Computed properties of NaAuO (P4/mmm)

This crystal was derived from LiCuO (Cmme; itself made from Cu2O by substitution) by replacing Li by Na, then replacing Cu by Au.

We optimised the atoms and lattice with plane-wave PBE in GPAW, keeping the symmetry. For comparison we relaxed it with the machine-learned potential SevenNet-l3i5.

Computing times, on virtual CPUs of a shared server
Method | k-points | One run
PBE (GPAW) | 10×10×10 | 1.9 min on 2 CPUs
r2SCAN+D3(BJ) (GPAW) | 10×10×10 | 4.1 min on 2 CPUs
SevenNet-l3i5 | n/a | under 1 s on 1 CPU
One run is the wall time to compute the 3-atom cell from scratch, at fixed geometry with those k-points, plus any analysis of its bands, orbitals and charges, which differs between methods.

A machine-learned potential finds that this structure, once disturbed, distorts and gains at least 67 meV per atom. Relaxed with PBE (VASP) in place of PBE (GPAW), this cell has proportions that differ by 2%, so its geometry is uncertain.

The crystal is tetragonal, P4/mmm (No. 123), with a = 3.461 Å, c = 4.118 Å. Its sites are Na 1c (1/2, 1/2, 0); O 1a (0, 0, 0); Au 1b (0, 0, 1/2). Na has 4 O at 2.45 Å.

Property | Method and value
Formation energy (eV/atom) | PBE gives −0.661, SevenNet-l3i5 gives −0.708
Volume per atom (Å³) | PBE gives 16.45, SevenNet-l3i5 gives 16.05
Bulk modulus (GPa) | SevenNet-l3i5 gives 53
Highest TO phonon at Γ (cm⁻¹) | SevenNet-l3i5 gives 467

It has no band gap in PBE. Local-orbital WC in the program SIESTA disagrees on the highest TO phonon at Γ, giving 600 cm⁻¹.

At 0 K, local-orbital WC in the program SIESTA finds it unstable, with imaginary vibration at the zone centre (down to 131i cm⁻¹).